Relaxed structures from a DFT study of O on C's site in C (Fd-3m); neutral

They can include metastable forms, forms that only their symmetry keeps from distorting, and reference structures, such as a clean host or a free molecule. Many lattices were held, and may come from another functional.

A supercell with the defect (63 C and 1 O atoms, net moment 2 μB), relaxed in r2SCAN:
64
Lattice="0 0 7.1222 0 -7.1222 0 7.1222 0 0" pbc="T T T"
O 0.77 -6.677 0.445
C 4.018 -6.677 0.445
C 2.255 -4.883 0.45
C 0.448 -3.116 0.445
C 3.998 -3.116 0.445
C 2.255 -1.349 0.441
C 5.772 -1.347 0.429
C 5.772 -4.885 0.461
C 3.136 -5.78 1.343
C 1.331 -4.008 1.335
C 4.881 -3.984 1.335
C 3.124 -2.231 1.333
C 6.681 -2.214 1.322
C 1.437 -0.444 1.335
C 4.902 -0.441 1.331
C 6.515 -5.632 1.49
C 2.255 -6.672 2.239
C 5.772 -6.661 2.237
C 0.427 -4.882 2.241
C 4.008 -4.888 2.235
C 2.224 -3.114 2.224
C 5.789 -3.103 2.225
C 0.447 -1.305 2.195
C 4.011 -1.333 2.224
C 1.331 -5.788 3.114
C 4.881 -5.787 3.138
C 3.113 -4.003 3.119
C 6.681 -3.989 3.133
C 1.337 -2.216 3.106
C 4.899 -2.222 3.112
C 3.124 -0.443 3.121
C 6.681 -0.432 3.104
C 0.448 -6.677 4.006
C 3.998 -6.677 4.006
C 2.224 -4.898 4.008
C 5.789 -4.897 4.019
C 0.442 -3.116 4.006
C 4.008 -3.116 4.006
C 2.224 -1.334 4.005
C 5.789 -1.335 3.993
C 3.124 -5.789 4.891
C 6.681 -5.8 4.908
C 1.337 -4.016 4.906
C 4.899 -4.01 4.901
C 3.113 -2.229 4.894
C 6.681 -2.243 4.88
C 1.331 -0.444 4.898
C 4.881 -0.444 4.875
C 2.255 -6.682 5.774
C 5.772 -6.693 5.776
C 0.447 -4.927 5.817
C 4.011 -4.899 5.789
C 2.224 -3.117 5.789
C 5.789 -3.129 5.787
C 0.427 -1.35 5.772
C 4.008 -1.344 5.778
C 6.515 -0.6 6.522
C 1.437 -5.788 6.678
C 4.902 -5.791 6.682
C 3.124 -4.001 6.679
C 6.681 -4.018 6.69
C 1.331 -2.224 6.678
C 4.881 -2.248 6.678
C 3.136 -0.452 6.67

A supercell with the defect (215 C and 1 O atoms, net moment 2 μB), relaxed in r2SCAN:
216
Lattice="0 0 10.6834 0 -10.6834 0 10.6834 0 0" pbc="T T T"
O 0.774 -10.24 0.443
C 4.022 -10.238 0.445
C 7.564 -10.238 0.445
C 5.789 -8.455 0.446
C 0.445 -6.68 0.449
C 4.013 -6.671 0.447
C 7.555 -6.665 0.448
C 2.225 -4.896 0.445
C 5.783 -4.896 0.445
C 9.348 -4.896 0.445
C 0.445 -3.113 0.441
C 4.013 -3.122 0.443
C 7.555 -3.128 0.442
C 2.261 -1.351 0.439
C 5.789 -1.338 0.444
C 9.325 -1.347 0.427
C 2.261 -8.442 0.451
C 9.325 -8.445 0.463
C 3.141 -9.341 1.343
C 6.675 -9.345 1.338
C 1.332 -7.569 1.337
C 4.901 -7.562 1.339
C 8.431 -7.543 1.338
C 3.115 -5.785 1.337
C 6.671 -5.778 1.337
C 10.237 -5.784 1.338
C 1.335 -4.003 1.333
C 4.897 -4.008 1.335
C 8.457 -4.004 1.333
C 3.133 -2.236 1.333
C 6.676 -2.227 1.334
C 10.239 -2.213 1.318
C 1.441 -0.444 1.334
C 4.904 -0.446 1.337
C 8.454 -0.439 1.33
C 10.07 -9.189 1.494
C 2.261 -10.232 2.241
C 5.789 -10.237 2.228
C 9.326 -10.22 2.238
C 4.017 -8.452 2.231
C 7.555 -8.45 2.233
C 0.425 -8.439 2.244
C 2.224 -6.677 2.228
C 5.786 -6.671 2.229
C 9.342 -6.666 2.232
C 0.445 -4.893 2.225
C 4.005 -4.895 2.226
C 7.566 -4.891 2.227
C 2.229 -3.113 2.221
C 5.787 -3.116 2.226
C 9.35 -3.107 2.22
C 0.447 -1.302 2.192
C 4.016 -1.337 2.227
C 7.568 -1.332 2.223
C 1.332 -9.346 3.114
C 4.901 -9.345 3.121
C 8.431 -9.345 3.14
C 3.116 -7.565 3.118
C 6.672 -7.562 3.121
C 10.237 -7.542 3.141
C 1.334 -5.782 3.119
C 4.894 -5.784 3.118
C 8.455 -5.779 3.119
C 3.115 -4.004 3.116
C 6.677 -4.003 3.116
C 10.238 -3.999 3.112
C 1.339 -2.21 3.1
C 4.899 -2.226 3.117
C 8.459 -2.221 3.111
C 3.133 -0.442 3.126
C 6.676 -0.444 3.118
C 10.239 -0.427 3.103
C 0.445 -10.234 4.003
C 4.013 -10.236 4.012
C 7.555 -10.235 4.018
C 2.224 -8.455 4.006
C 5.786 -8.454 4.012
C 9.342 -8.451 4.017
C 0.442 -6.664 4.019
C 4.005 -6.675 4.009
C 7.566 -6.673 4.01
C 2.225 -4.894 4.006
C 5.786 -4.894 4.007
C 9.347 -4.891 4.007
C 0.445 -3.106 3.997
C 4.006 -3.115 4.005
C 7.568 -3.113 4.004
C 2.228 -1.33 4.003
C 5.787 -1.335 4.006
C 9.351 -1.329 3.997
C 3.115 -9.346 4.898
C 6.671 -9.347 4.905
C 10.237 -9.345 4.899
C 1.334 -7.564 4.901
C 4.894 -7.565 4.9
C 8.455 -7.564 4.904
C 3.114 -5.785 4.898
C 6.676 -5.785 4.898
C 10.238 -5.78 4.903
C 1.335 -4.002 4.893
C 4.895 -4.005 4.896
C 8.457 -4.004 4.895
C 3.115 -2.225 4.894
C 6.677 -2.225 4.894
C 10.238 -2.221 4.89
C 1.335 -0.443 4.894
C 4.897 -0.444 4.898
C 8.457 -0.443 4.895
C 2.225 -10.238 5.787
C 5.783 -10.238 5.787
C 9.348 -10.238 5.787
C 0.445 -8.458 5.79
C 4.005 -8.457 5.788
C 7.566 -8.456 5.792
C 2.225 -6.677 5.79
C 5.786 -6.676 5.789
C 9.347 -6.676 5.793
C 0.443 -4.896 5.787
C 4.005 -4.896 5.787
C 7.567 -4.896 5.787
C 2.225 -3.115 5.784
C 5.786 -3.116 5.785
C 9.347 -3.117 5.781
C 0.445 -1.335 5.783
C 4.005 -1.336 5.785
C 7.566 -1.337 5.782
C 1.335 -9.35 6.68
C 4.897 -9.348 6.676
C 8.457 -9.35 6.679
C 3.115 -7.567 6.68
C 6.677 -7.567 6.68
C 10.238 -7.571 6.684
C 1.335 -5.791 6.681
C 4.895 -5.787 6.678
C 8.457 -5.789 6.679
C 3.114 -4.007 6.676
C 6.676 -4.008 6.676
C 10.238 -4.012 6.671
C 1.334 -2.228 6.673
C 4.894 -2.227 6.674
C 8.455 -2.228 6.67
C 3.115 -0.446 6.676
C 6.671 -0.446 6.669
C 10.237 -0.447 6.675
C 0.445 -10.242 7.57
C 4.013 -10.24 7.561
C 7.555 -10.241 7.555
C 2.229 -8.463 7.57
C 5.787 -8.458 7.567
C 9.35 -8.464 7.576
C 0.445 -6.687 7.577
C 4.006 -6.678 7.568
C 7.568 -6.68 7.57
C 2.225 -4.899 7.568
C 5.786 -4.898 7.567
C 9.347 -4.902 7.567
C 0.442 -3.129 7.554
C 4.005 -3.118 7.565
C 7.566 -3.119 7.564
C 2.224 -1.337 7.567
C 5.786 -1.339 7.561
C 9.342 -1.341 7.556
C 3.133 -9.35 8.448
C 10.237 -2.25 8.433
C 8.432 -0.448 8.434
C 10.239 -9.365 8.471
C 6.676 -9.349 8.456
C 1.339 -7.583 8.473
C 4.899 -7.566 8.457
C 8.459 -7.572 8.463
C 3.115 -5.789 8.458
C 6.677 -5.789 8.458
C 10.238 -5.793 8.462
C 1.334 -4.01 8.455
C 4.894 -4.009 8.456
C 8.455 -4.013 8.455
C 3.116 -2.228 8.456
C 6.672 -2.231 8.452
C 1.332 -0.446 8.46
C 4.901 -0.448 8.452
C 9.325 -10.256 9.336
C 2.261 -10.244 9.332
C 5.789 -10.24 9.345
C 4.016 -8.456 9.346
C 5.787 -6.677 9.348
C 0.445 -4.9 9.348
C 4.005 -4.898 9.347
C 7.566 -4.901 9.347
C 2.224 -3.116 9.346
C 5.786 -3.122 9.344
C 9.342 -3.127 9.342
C 0.426 -1.353 9.33
C 4.017 -1.341 9.342
C 7.556 -1.343 9.341
C 0.447 -8.491 9.382
C 7.568 -8.461 9.351
C 2.228 -6.68 9.353
C 9.351 -6.686 9.354
C 10.07 -0.603 10.08
C 8.454 -9.353 10.244
C 1.441 -9.349 10.239
C 4.904 -9.347 10.237
C 3.133 -7.557 10.241
C 6.676 -7.565 10.24
C 1.335 -5.789 10.24
C 4.897 -5.785 10.239
C 8.457 -5.788 10.241
C 3.115 -4.007 10.237
C 6.671 -4.014 10.237
C 10.237 -4.008 10.236
C 1.332 -2.223 10.237
C 4.901 -2.231 10.235
C 8.432 -2.249 10.235
C 3.142 -0.452 10.231
C 6.675 -0.447 10.236
C 10.239 -7.58 10.256

A supercell with the defect (63 C and 1 O atoms, net moment 2 μB), relaxed in HSE06 with r2SCAN's correction to the forces for the k-mesh:
64
Lattice="0 0 7.0868 0 -7.0868 0 7.0868 0 0" pbc="T T T"
O 0.769 -6.643 0.443
C 3.996 -6.644 0.442
C 2.243 -4.859 0.447
C 0.444 -3.101 0.442
C 3.976 -3.101 0.442
C 2.243 -1.342 0.437
C 5.74 -1.342 0.428
C 5.74 -4.86 0.456
C 3.118 -5.749 1.337
C 1.322 -3.986 1.329
C 4.854 -3.963 1.329
C 3.105 -2.218 1.328
C 6.644 -2.202 1.317
C 1.424 -0.438 1.326
C 4.873 -0.438 1.326
C 6.48 -5.604 1.482
C 2.243 -6.639 2.227
C 5.74 -6.63 2.226
C 0.426 -4.857 2.229
C 3.988 -4.864 2.223
C 2.212 -3.099 2.212
C 5.76 -3.088 2.213
C 0.444 -1.298 2.183
C 3.989 -1.327 2.212
C 1.322 -5.757 3.1
C 4.854 -5.757 3.123
C 3.094 -3.982 3.104
C 6.644 -3.968 3.118
C 1.327 -2.203 3.091
C 4.871 -2.209 3.097
C 3.105 -0.44 3.106
C 6.644 -0.429 3.09
C 0.444 -6.644 3.985
C 3.976 -6.644 3.985
C 2.212 -4.874 3.987
C 5.76 -4.873 3.998
C 0.439 -3.101 3.985
C 3.986 -3.101 3.985
C 2.212 -1.327 3.984
C 5.76 -1.328 3.973
C 3.105 -5.758 4.868
C 6.644 -5.769 4.884
C 1.327 -3.995 4.883
C 4.871 -3.989 4.877
C 3.094 -2.216 4.87
C 6.644 -2.23 4.856
C 1.322 -0.441 4.875
C 4.854 -0.441 4.851
C 5.74 -6.658 5.745
C 2.243 -6.649 5.744
C 0.426 -1.345 5.742
C 3.988 -1.338 5.748
C 0.444 -4.903 5.788
C 3.989 -4.874 5.759
C 2.212 -3.102 5.759
C 5.76 -3.113 5.758
C 6.48 -0.594 6.492
C 1.424 -5.76 6.648
C 4.873 -5.76 6.648
C 3.105 -3.98 6.646
C 1.322 -2.211 6.645
C 4.854 -2.235 6.645
C 3.118 -0.449 6.637
C 6.644 -3.996 6.657

A supercell with the defect (63 C and 1 O atoms, net moment 2 μB), relaxed in PBEsol with r2SCAN's correction to the forces for the k-mesh:
64
Lattice="0 0 7.1099 0 -7.1099 0 7.1099 0 0" pbc="T T T"
O 0.754 -6.669 0.44
C 4.009 -6.666 0.444
C 2.248 -4.876 0.449
C 0.446 -3.111 0.444
C 3.989 -3.111 0.443
C 2.249 -1.346 0.438
C 5.762 -1.343 0.429
C 5.761 -4.878 0.458
C 3.127 -5.768 1.341
C 1.327 -3.999 1.334
C 4.87 -3.976 1.334
C 3.115 -2.225 1.332
C 6.666 -2.209 1.322
C 1.427 -0.443 1.335
C 4.89 -0.439 1.33
C 6.505 -5.625 1.485
C 2.248 -6.66 2.234
C 5.761 -6.651 2.232
C 0.427 -4.874 2.235
C 4 -4.88 2.23
C 2.219 -3.109 2.219
C 5.778 -3.099 2.22
C 0.445 -1.304 2.192
C 4.003 -1.331 2.219
C 1.327 -5.776 3.11
C 4.87 -5.775 3.133
C 3.104 -3.995 3.114
C 6.665 -3.981 3.128
C 1.331 -2.211 3.102
C 4.887 -2.216 3.108
C 3.115 -0.441 3.116
C 6.666 -0.43 3.101
C 0.446 -6.666 3.999
C 3.989 -6.666 3.998
C 2.219 -4.89 4
C 5.778 -4.889 4.01
C 0.441 -3.111 3.999
C 4 -3.111 3.998
C 2.219 -1.332 3.997
C 5.778 -1.332 3.987
C 3.115 -5.777 4.884
C 6.666 -5.787 4.9
C 1.331 -4.007 4.899
C 4.887 -4.002 4.893
C 3.104 -2.223 4.886
C 6.665 -2.236 4.873
C 1.327 -0.442 4.89
C 4.87 -0.443 4.868
C 2.249 -6.671 5.763
C 5.762 -6.68 5.766
C 0.445 -4.918 5.805
C 4.003 -4.89 5.778
C 2.219 -3.112 5.777
C 5.778 -3.123 5.777
C 0.427 -1.348 5.761
C 4.001 -1.342 5.767
C 6.506 -0.593 6.516
C 1.427 -5.775 6.666
C 4.89 -5.779 6.67
C 3.115 -3.993 6.668
C 6.666 -4.009 6.679
C 1.327 -2.219 6.667
C 4.87 -2.242 6.666
C 3.128 -0.45 6.66
